Relaxed structures: Sr3Pd

In Sr3Pd, one Sr atom in 18 (14-fold site) was replaced by Ca, Ba or Hf. All runs used one cell of 24 atoms, in which the atoms and the lattice relaxed.

Sr3Pd (Cmcm), relaxed in r2SCAN:
{"group": "Cmcm", "cell": {"a": 4.281, "b": 14.149, "c": 10.461}, "sites": [["Pd", "4c", 0, 0.255, 0.75], ["Sr", "4c", 0, 0.0885, 0.25], ["Sr", "8f", 0, 0.3523, 0.0719]]}

Sr3Pd (Cmcm), relaxed in PBEsol:
{"group": "Cmcm", "cell": {"a": 4.241, "b": 13.741, "c": 10.196}, "sites": [["Pd", "4c", 0, 0.256, 0.75], ["Sr", "4c", 0, 0.0848, 0.25], ["Sr", "8f", 0, 0.352, 0.0697]]}

Sr3Pd (Cmcm), relaxed in HSE06:
{"group": "Cmcm", "cell": {"a": 4.295, "b": 14.179, "c": 10.612}, "sites": [["Pd", "4c", 0, 0.253, 0.75], ["Sr", "4c", 0, 0.0894, 0.25], ["Sr", "8f", 0, 0.3532, 0.0719]]}

Ca substituting for Sr (14-fold site) in Sr3Pd (Cmcm), 1 in 18, relaxed in r2SCAN:
{"group": "Amm2", "cell": {"a": 10.44, "b": 12.784, "c": 14.094}, "sites": [["Ca", "2a", 0, 0, 0.43], ["Pd", "2a", 0, 0, 0.076], ["Pd", "2b", 0.5, 0, 0.5884], ["Pd", "4d", 0, 0.1639, 0.5767], ["Pd", "4e", 0.5, 0.1669, 0.0873], ["Sr", "2b", 0.5, 0, 0.2438], ["Sr", "4c", 0.1779, 0, 0.6859], ["Sr", "4c", 0.3212, 0, 0.9803], ["Sr", "4d", 0, 0.1687, 0.9213], ["Sr", "4e", 0.5, 0.1673, 0.7449], ["Sr", "8f", 0.1771, 0.1654, 0.1869], ["Sr", "8f", 0.3202, 0.1653, 0.4804]]}

Ca substituting for Sr (14-fold site) in Sr3Pd (Cmcm), 1 in 18, relaxed in PBEsol:
{"group": "Amm2", "cell": {"a": 10.174, "b": 12.664, "c": 13.702}, "sites": [["Ca", "2a", 0, 0, 0.4266], ["Pd", "2a", 0, 0, 0.0746], ["Pd", "2b", 0.5, 0, 0.5895], ["Pd", "4d", 0, 0.1643, 0.5759], ["Pd", "4e", 0.5, 0.1668, 0.0885], ["Sr", "2b", 0.5, 0, 0.2479], ["Sr", "4c", 0.1803, 0, 0.6857], ["Sr", "4c", 0.3191, 0, 0.9806], ["Sr", "4d", 0, 0.1685, 0.9172], ["Sr", "4e", 0.5, 0.1674, 0.7488], ["Sr", "8f", 0.1794, 0.1654, 0.1862], ["Sr", "8f", 0.3181, 0.1655, 0.4808]]}

Ca substituting for Sr (14-fold site) in Sr3Pd (Cmcm), 1 in 18, relaxed in HSE06:
{"group": "Amm2", "cell": {"a": 10.581, "b": 12.828, "c": 14.132}, "sites": [["Ca", "2a", 0, 0, 0.4304], ["Pd", "2a", 0, 0, 0.0778], ["Pd", "2b", 0.5, 0, 0.5865], ["Pd", "4d", 0, 0.1642, 0.5786], ["Pd", "4e", 0.5, 0.1669, 0.0855], ["Sr", "2b", 0.5, 0, 0.2432], ["Sr", "4c", 0.1779, 0, 0.6868], ["Sr", "4c", 0.3212, 0, 0.9795], ["Sr", "4d", 0, 0.1686, 0.9219], ["Sr", "4e", 0.5, 0.1672, 0.7442], ["Sr", "8f", 0.1772, 0.1655, 0.1877], ["Sr", "8f", 0.3202, 0.1654, 0.4796]]}

Ba substituting for Sr (14-fold site) in Sr3Pd (Cmcm), 1 in 18, relaxed in r2SCAN:
{"group": "Amm2", "cell": {"a": 10.504, "b": 12.876, "c": 14.193}, "sites": [["Ba", "2a", 0, 0, 0.4194], ["Pd", "2a", 0, 0, 0.0809], ["Pd", "2b", 0.5, 0, 0.588], ["Pd", "4d", 0, 0.1673, 0.5786], ["Pd", "4e", 0.5, 0.1668, 0.0885], ["Sr", "2b", 0.5, 0, 0.2446], ["Sr", "4c", 0.1784, 0, 0.6863], ["Sr", "4c", 0.3228, 0, 0.9814], ["Sr", "4d", 0, 0.1648, 0.9231], ["Sr", "4e", 0.5, 0.1663, 0.7442], ["Sr", "8f", 0.1787, 0.1677, 0.1846], ["Sr", "8f", 0.3234, 0.1675, 0.4812]]}

Ba substituting for Sr (14-fold site) in Sr3Pd (Cmcm), 1 in 18, relaxed in PBEsol:
{"group": "Amm2", "cell": {"a": 10.226, "b": 12.752, "c": 13.78}, "sites": [["Ba", "2a", 0, 0, 0.4151], ["Pd", "2a", 0, 0, 0.0794], ["Pd", "2b", 0.5, 0, 0.5893], ["Pd", "4d", 0, 0.167, 0.5771], ["Pd", "4e", 0.5, 0.1668, 0.0897], ["Sr", "2b", 0.5, 0, 0.2484], ["Sr", "4c", 0.1806, 0, 0.6856], ["Sr", "4c", 0.3203, 0, 0.982], ["Sr", "4d", 0, 0.1651, 0.9191], ["Sr", "4e", 0.5, 0.1661, 0.7481], ["Sr", "8f", 0.1809, 0.1677, 0.1845], ["Sr", "8f", 0.3209, 0.1673, 0.4816]]}

Ba substituting for Sr (14-fold site) in Sr3Pd (Cmcm), 1 in 18, relaxed in HSE06:
{"group": "Amm2", "cell": {"a": 10.656, "b": 12.924, "c": 14.22}, "sites": [["Ba", "2a", 0, 0, 0.42], ["Pd", "2a", 0, 0, 0.0827], ["Pd", "2b", 0.5, 0, 0.5861], ["Pd", "4d", 0, 0.1673, 0.5806], ["Pd", "4e", 0.5, 0.1667, 0.0866], ["Sr", "2b", 0.5, 0, 0.2439], ["Sr", "4c", 0.1784, 0, 0.6869], ["Sr", "4c", 0.3228, 0, 0.9805], ["Sr", "4d", 0, 0.1649, 0.9239], ["Sr", "4e", 0.5, 0.1663, 0.7434], ["Sr", "8f", 0.1786, 0.1676, 0.1855], ["Sr", "8f", 0.3234, 0.1675, 0.4804]]}

Hf substituting for Sr (14-fold site) in Sr3Pd (Cmcm), 1 in 18, relaxed in r2SCAN:
{"group": "Amm2", "cell": {"a": 10.381, "b": 12.664, "c": 14.066}, "sites": [["Hf", "2a", 0, 0, 0.4517], ["Pd", "2a", 0, 0, 0.0723], ["Pd", "2b", 0.5, 0, 0.5897], ["Pd", "4d", 0, 0.1543, 0.568], ["Pd", "4e", 0.5, 0.1676, 0.0866], ["Sr", "2b", 0.5, 0, 0.2416], ["Sr", "4c", 0.1803, 0, 0.6863], ["Sr", "4c", 0.3197, 0, 0.9799], ["Sr", "4d", 0, 0.1721, 0.9184], ["Sr", "4e", 0.5, 0.1686, 0.7453], ["Sr", "8f", 0.1762, 0.1613, 0.1904], ["Sr", "8f", 0.315, 0.1607, 0.4785]]}

Hf substituting for Sr (14-fold site) in Sr3Pd (Cmcm), 1 in 18, relaxed in PBEsol:
{"group": "Amm2", "cell": {"a": 10.143, "b": 12.532, "c": 13.664}, "sites": [["Hf", "2a", 0, 0, 0.4475], ["Pd", "2a", 0, 0, 0.0709], ["Pd", "2b", 0.5, 0, 0.5907], ["Pd", "4d", 0, 0.1556, 0.5683], ["Pd", "4e", 0.5, 0.1673, 0.0873], ["Sr", "2b", 0.5, 0, 0.2455], ["Sr", "4c", 0.1822, 0, 0.6862], ["Sr", "4c", 0.3178, 0, 0.9798], ["Sr", "4d", 0, 0.1718, 0.9146], ["Sr", "4e", 0.5, 0.1687, 0.749], ["Sr", "8f", 0.1781, 0.1611, 0.19], ["Sr", "8f", 0.3137, 0.1608, 0.4787]]}

Hf substituting for Sr (14-fold site) in Sr3Pd (Cmcm), 1 in 18, relaxed in HSE06:
{"group": "Amm2", "cell": {"a": 10.494, "b": 12.73, "c": 14.12}, "sites": [["Hf", "2a", 0, 0, 0.4524], ["Pd", "2a", 0, 0, 0.0734], ["Pd", "2b", 0.5, 0, 0.5884], ["Pd", "4d", 0, 0.1532, 0.5684], ["Pd", "4e", 0.5, 0.1673, 0.0855], ["Sr", "2b", 0.5, 0, 0.2417], ["Sr", "4c", 0.1803, 0, 0.6869], ["Sr", "4c", 0.3193, 0, 0.9794], ["Sr", "4d", 0, 0.1725, 0.9189], ["Sr", "4e", 0.5, 0.1685, 0.745], ["Sr", "8f", 0.1766, 0.1615, 0.1908], ["Sr", "8f", 0.3145, 0.1608, 0.4782]]}
